Relaxed structures from a DFT study of Al on Ti's site in SrTiO3 (Pm-3m)

They can include metastable forms and reference structures, such as a clean host or a free molecule. Learned potentials proposed many of the starting structures, and made any amorphous part.

A periodic cell (1 Al, 36 O, 12 Sr and 11 Ti atoms, charge -1), relaxed in HSE06:
60
Lattice="3.9067 7.8133 3.9067 3.9067 3.9067 -7.8133 -3.9067 7.8133 -3.9067" pbc="T T T"
O -0.002 9.773 -9.763
Ti 1.94 9.816 -9.779
O 1.953 15.618 -9.765
O 1.955 5.861 -7.811
O 1.954 9.771 -7.811
Sr 0.007 11.723 -7.829
O 1.95 13.67 -7.823
Sr 3.9 15.626 -7.819
O 1.956 3.909 -5.861
Ti 2.014 5.859 -5.858
O 3.915 5.86 -5.861
O -1.957 7.816 -5.858
O 1.959 7.815 -5.86
O 0.002 9.763 -5.858
Ti 1.955 9.765 -5.864
O 3.903 9.764 -5.857
O 1.95 11.718 -5.863
Ti 1.95 13.671 -5.923
O 3.903 13.669 -5.865
Ti 5.858 13.672 -5.86
O 1.955 15.624 -5.864
O 5.859 15.621 -5.859
Ti -1.953 9.766 -5.797
O -1.953 5.863 -3.908
O 1.959 5.859 -3.905
Sr -3.899 7.812 -3.9
Sr -0.018 7.816 -3.9
Sr 3.92 7.808 -3.915
O -1.951 9.769 -3.898
O 1.947 9.768 -3.908
O 5.859 9.763 -3.906
Sr -0.012 11.715 -3.893
Sr 3.914 11.721 -3.907
O 1.953 13.674 -3.904
Sr 3.908 15.625 -3.915
O 1.955 3.908 -1.951
O 0.003 5.863 -1.956
O 3.905 5.864 -1.956
O -1.953 7.821 -1.953
O 1.947 7.811 -1.955
Al -1.955 9.765 -1.954
O -0.01 9.766 -1.953
Ti 1.89 9.765 -1.955
O 3.909 9.765 -1.956
O 1.949 11.717 -1.955
O 0.001 13.666 -1.958
Ti 1.981 13.673 -1.981
O 3.904 13.674 -1.953
O 0.003 1.957 -1.949
Ti 1.948 5.858 -1.95
Ti 5.83 9.765 -1.925
Sr 0.007 3.897 0.008
O 1.952 5.856 -0.004
Sr -0.008 7.821 -0.007
Sr 3.903 7.814 0.008
O 1.951 9.765 -0.003
O 5.858 9.765 -0.003
Sr 3.896 11.719 -0.001
Ti 1.964 5.808 1.964
O 1.955 7.818 1.953

A periodic cell (1 Al, 36 O, 12 Sr and 11 Ti atoms, net moment 1 μB), relaxed in HSE06:
60
Lattice="3.9067 7.8133 3.9067 3.9067 3.9067 -7.8133 -3.9067 7.8133 -3.9067" pbc="T T T"
Ti 1.921 9.804 -9.789
O 1.896 11.771 -9.769
O 1.963 5.861 -7.808
O 1.965 9.769 -7.808
Sr -0.01 11.699 -7.788
O 1.995 13.671 -7.811
Sr 3.895 15.625 -7.802
O 2.06 3.944 -5.861
O 0.021 5.871 -5.857
Ti 1.856 5.863 -5.858
O 4.003 5.857 -5.858
O 2.075 7.782 -5.858
O 5.786 7.764 -5.857
O 0.021 9.707 -5.874
Ti 1.941 9.773 -5.873
O 3.91 9.804 -5.857
O 1.939 11.708 -5.851
O 0.007 13.68 -5.862
Ti 1.944 13.673 -5.943
Ti 5.849 13.665 -5.854
O 1.954 15.63 -5.854
O 3.918 17.559 -5.861
Ti 5.817 9.718 -5.848
Ti -1.968 9.758 -5.782
O 3.913 13.665 -5.84
O 1.963 1.964 -3.918
O -1.95 5.876 -3.907
O 1.963 5.866 -3.909
Sr -0.036 7.825 -3.886
Sr 3.901 7.834 -3.873
O -1.908 9.765 -3.907
O 1.958 9.754 -3.906
O 5.864 9.763 -3.912
Sr -0.02 11.716 -3.923
Sr 3.885 11.707 -3.932
O 1.959 13.666 -3.891
Sr 3.878 15.638 -3.938
O -1.939 3.913 -1.956
O 1.97 3.906 -1.958
O 0.005 5.9 -1.957
Ti 1.947 5.863 -1.956
Al -1.887 9.767 -1.953
O -0.009 9.774 -1.951
Ti 1.892 9.773 -1.956
O 3.927 9.811 -1.955
O -0.008 13.62 -1.955
Ti 1.894 13.667 -1.995
O 1.929 15.615 -1.959
O 0.012 1.96 -1.944
O 1.979 7.822 -1.942
Ti 5.833 9.76 -1.918
O 1.97 11.723 -1.948
Sr -0.015 3.921 -0.041
O 1.952 5.842 -0.001
Sr -0.005 7.814 -0.004
Sr 3.889 7.818 0
O 1.958 9.772 0.002
Sr 3.874 11.706 0.033
O 1.978 7.808 1.946
Sr 3.884 7.792 3.88

A periodic cell (36 O, 12 Sr and 12 Ti atoms), relaxed in DD-RSH-CAM:
60
Lattice="3.9067 7.8133 3.9067 3.9067 3.9067 -7.8133 -3.9067 7.8133 -3.9067" pbc="T T T"
O 0 9.767 -9.767
O 1.953 5.86 -7.813
Sr 0 7.813 -7.813
O 1.953 9.767 -7.813
Sr 0 11.72 -7.813
O 1.953 13.673 -7.813
O 1.953 3.907 -5.86
O 0 5.86 -5.86
Ti 1.953 5.86 -5.86
O 3.907 5.86 -5.86
O -1.953 7.813 -5.86
O 1.953 7.813 -5.86
Ti -1.953 9.767 -5.86
O 0 9.767 -5.86
Ti 1.953 9.767 -5.86
O 3.907 9.767 -5.86
O 1.953 11.72 -5.86
Ti 1.953 13.673 -5.86
O 3.907 13.673 -5.86
O 1.953 15.627 -5.86
O 1.953 1.953 -3.907
Sr 0 3.907 -3.907
O -1.953 5.86 -3.907
O 1.953 5.86 -3.907
Sr 0 7.813 -3.907
Sr 3.907 7.813 -3.907
O -1.953 9.767 -3.907
O 1.953 9.767 -3.907
O 5.86 9.767 -3.907
Sr 0 11.72 -3.907
Sr 3.907 11.72 -3.907
O 1.953 13.673 -3.907
O 0 1.953 -1.953
O -1.953 3.907 -1.953
O 1.953 3.907 -1.953
Ti -1.953 5.86 -1.953
O 0 5.86 -1.953
Ti 1.953 5.86 -1.953
O 3.907 5.86 -1.953
O -1.953 7.813 -1.953
O 1.953 7.813 -1.953
Ti -1.953 9.767 -1.953
O 0 9.767 -1.953
Ti 1.953 9.767 -1.953
O 3.907 9.767 -1.953
Ti 5.86 9.767 -1.953
O 1.953 11.72 -1.953
O 0 13.673 -1.953
Ti 1.953 13.673 -1.953
Sr 0 0 0
Sr 0 3.907 0
O 1.953 5.86 0
Sr 0 7.813 0
Sr 3.907 7.813 0
O 1.953 9.767 0
Sr 0 11.72 0
O 1.953 3.907 1.953
Ti 1.953 5.86 1.953
O 1.953 7.813 1.953
Ti 1.953 9.767 1.953

A periodic cell (1 Al, 36 O, 12 Sr and 11 Ti atoms, charge +1), relaxed in DD-RSH-CAM:
60
Lattice="3.9067 7.8133 3.9067 3.9067 3.9067 -7.8133 -3.9067 7.8133 -3.9067" pbc="T T T"
Ti 1.918 9.612 -9.782
O 1.557 12.082 -9.768
O 0.47 13.102 -9.76
O 2.049 5.847 -7.767
O 1.982 9.818 -7.845
Sr -0.056 11.665 -7.756
O 2.078 13.768 -7.786
Sr 3.901 15.627 -7.796
Ti 1.958 13.693 -5.956
Ti 1.771 5.836 -5.866
O 2.135 7.769 -5.878
O 5.781 7.814 -5.865
O 0.045 9.712 -5.904
Ti 5.81 9.71 -5.853
Ti 1.947 9.765 -5.889
O 3.923 9.82 -5.876
O 1.956 11.721 -5.87
O 0.013 13.672 -5.876
O 3.908 17.554 -5.851
O 0.006 5.93 -5.844
O -1.979 7.822 -5.836
Ti -1.981 9.762 -5.775
Ti 5.855 13.579 -5.847
O 3.951 13.679 -5.779
O 1.955 15.63 -5.818
O 2.022 5.882 -3.955
Sr 0.023 11.755 -3.979
O -1.98 5.915 -3.866
Sr 3.888 7.849 -3.853
Sr -0.012 7.851 -3.923
O 1.965 9.773 -3.915
O 5.854 9.754 -3.924
O -1.834 9.877 -3.928
Sr 7.756 11.648 -3.939
Sr 3.852 11.691 -3.927
O 1.948 13.667 -3.856
Sr 3.811 15.629 -3.913
O 1.921 3.947 -1.997
Ti 1.952 5.888 -1.963
O -0.044 6.021 -1.988
O 1.985 7.829 -1.966
O 0.032 9.757 -1.95
Ti 1.941 9.777 -1.955
O 3.911 9.754 -1.955
Al -1.745 9.95 -1.965
O -0.012 13.638 -1.955
Ti 1.854 13.674 -1.986
O 0.018 1.967 -1.921
O -1.916 3.926 -1.948
Ti 5.836 9.769 -1.919
O 1.987 11.731 -1.914
O 5.814 11.726 -1.948
Sr 0.014 3.91 -0.035
O 1.94 5.862 -0.026
Sr 0.02 7.809 0.019
Sr 3.903 7.812 -0.025
O 1.965 9.762 0.034
O 5.851 9.777 -0.012
Sr 3.903 11.655 0.008
O 1.977 7.817 1.954

A periodic cell (1 Al, 36 O, 12 Sr and 11 Ti atoms, charge -1), relaxed in DD-RSH-CAM:
60
Lattice="3.9067 7.8133 3.9067 3.9067 3.9067 -7.8133 -3.9067 7.8133 -3.9067" pbc="T T T"
Sr 0.007 11.721 -11.71
O 0 9.771 -9.764
Ti 1.94 9.818 -9.778
O 1.952 15.615 -9.766
O 1.951 5.86 -7.811
Sr 3.914 7.803 -7.804
O 1.952 9.769 -7.809
Sr 0.012 11.724 -7.833
Sr 3.894 11.728 -7.825
O 1.95 13.671 -7.825
O 1.952 3.909 -5.86
Ti 2.017 5.859 -5.858
O 3.916 5.86 -5.861
O -1.955 7.816 -5.856
O 1.955 7.814 -5.86
O 0.001 9.762 -5.857
Ti 1.956 9.765 -5.864
O 3.903 9.765 -5.857
O 1.951 11.719 -5.861
Ti 1.95 13.672 -5.925
O 3.904 13.67 -5.864
Ti 5.859 13.672 -5.86
O 1.955 15.624 -5.863
O 5.857 15.623 -5.861
Ti 5.871 9.713 -5.848
Ti -1.953 9.766 -5.796
O -1.953 5.863 -3.907
O 1.959 5.858 -3.906
Sr -0.018 7.818 -3.893
Sr 3.923 7.808 -3.919
O -1.951 9.768 -3.897
O 1.948 9.768 -3.908
O 5.859 9.764 -3.907
Sr -0.012 11.714 -3.887
Sr 3.915 11.716 -3.91
O 1.957 13.675 -3.906
Sr 3.908 15.628 -3.917
O 0.003 1.956 -1.951
O 1.956 3.907 -1.952
O 0.004 5.861 -1.957
O 3.905 5.864 -1.956
O -1.954 7.824 -1.956
O 1.951 7.812 -1.953
Al -1.955 9.765 -1.954
O -0.011 9.766 -1.953
Ti 1.887 9.765 -1.956
O 3.908 9.767 -1.952
O 1.954 11.717 -1.953
O -0.001 13.668 -1.957
Ti 1.98 13.672 -1.982
O 3.904 13.673 -1.954
Ti 1.948 5.859 -1.95
Ti 5.831 9.765 -1.926
O 1.953 5.856 -0.004
Sr 3.904 7.81 0.011
O 1.954 9.766 -0.003
O 5.856 9.765 -0.002
Sr -0.011 11.718 -0.012
Sr 3.896 11.721 0.004
O 1.954 7.817 1.952

A periodic cell (1 Al, 36 O, 12 Sr and 11 Ti atoms, net moment 1 μB), relaxed in DD-RSH-CAM:
60
Lattice="3.9067 7.8133 3.9067 3.9067 3.9067 -7.8133 -3.9067 7.8133 -3.9067" pbc="T T T"
Ti 1.923 9.813 -9.789
O 1.903 11.765 -9.765
O 1.963 5.86 -7.805
O 1.962 9.77 -7.806
Sr -0.015 11.684 -7.781
O 1.991 13.672 -7.801
Sr 3.894 15.621 -7.806
O 2.059 3.949 -5.865
O 0.015 5.872 -5.854
Ti 1.831 5.863 -5.858
O 4.017 5.858 -5.859
O 2.068 7.777 -5.861
O 5.791 7.77 -5.855
O 0.023 9.715 -5.872
Ti 5.817 9.711 -5.855
Ti 1.943 9.768 -5.87
O 3.91 9.8 -5.859
O 1.937 11.706 -5.853
O 0.007 13.676 -5.872
Ti 1.945 13.672 -5.936
Ti 5.844 13.665 -5.853
O 1.953 15.632 -5.858
O 3.92 17.561 -5.861
Ti -1.968 9.755 -5.785
O 3.912 13.667 -5.842
O 1.962 1.962 -3.923
O -1.951 5.875 -3.904
O 1.96 5.864 -3.911
Sr -0.046 7.831 -3.875
Sr 3.895 7.844 -3.863
O -1.907 9.767 -3.914
O 1.959 9.757 -3.904
O 5.862 9.762 -3.917
Sr -0.025 11.719 -3.913
Sr 3.877 11.705 -3.939
O 1.954 13.669 -3.886
Sr 3.872 15.641 -3.947
O -1.938 3.912 -1.954
O 1.969 3.905 -1.958
O 0.008 5.888 -1.957
Ti 1.946 5.865 -1.96
Al -1.848 9.768 -1.951
O 0.015 9.771 -1.952
Ti 1.91 9.776 -1.952
O 3.937 9.805 -1.957
O -0.007 13.632 -1.952
Ti 1.885 13.665 -1.993
O 1.93 15.616 -1.958
O 0.01 1.962 -1.937
O 1.978 7.822 -1.943
Ti 5.841 9.765 -1.921
O 1.968 11.723 -1.947
Sr -0.019 3.936 -0.05
O 1.951 5.843 -0.006
Sr -0.007 7.816 -0.006
Sr 3.885 7.816 0.001
O 1.963 9.77 0.005
Sr 3.868 11.698 0.034
O 1.974 7.811 1.95
Sr 3.883 7.778 3.868
